Relaxed structures: Li2TaNbO6

One point defect at a time was put into Li2TaNbO6: Nb-on-Li antisite (site 2 of 2); Ta-on-Li antisite (site 2 of 2). The perfect cell has 40 atoms. Its lattice was held, and the atoms relaxed.

A neutral Nb-on-Li antisite (site 2 of 2) in Li2TaNbO6 (R3), 40-atom cell, relaxed in PBEsol (VASP):
40
Lattice="0 5.9328 4.598 5.1379 -2.9664 4.598 5.1379 2.9664 -4.598" pbc="T T T"
Nb 2.732 1.451 -2.197
Nb 7.594 1.589 -2.159
Nb 5.113 2.778 -1.876
O 4.267 4.527 -0.987
O 6.945 2.95 -0.753
O 4.222 1.38 -0.73
Ta 2.584 4.471 0.047
Li 2.608 1.493 0.72
Li 7.649 1.532 0.731
Li 5.183 5.868 0.669
O 8.661 -0.065 1.253
O 5.939 7.55 1.254
O 3.497 -0.151 1.389
O 0.69 1.384 1.406
O 8.67 3.143 1.35
O 3.5 3.196 1.421
O 6.137 4.281 1.436
O 3.308 5.885 1.368
O 5.773 1.411 1.477
Nb 5.14 2.962 2.342
Li 7.65 4.515 3.031
Li 5.202 0.023 3.085
Li 2.6 4.436 3.11
O 4.146 -1.573 3.616
O 9.584 4.388 3.572
O 1.651 6.117 3.649
O 7.138 -0.054 3.712
O 4.234 1.688 3.723
O 1.542 2.808 3.685
O 6.752 2.821 3.698
O 4.484 4.364 3.748
O 6.752 6.148 3.723
Ta 2.617 1.584 4.715
Ta 5.184 5.789 4.797
Li 5.113 2.979 5.387
O 6.163 1.32 5.941
O 3.133 2.913 6.023
O 6.093 4.654 6.027
Nb 5.155 0.051 6.906
Ta 5.091 2.991 9.09
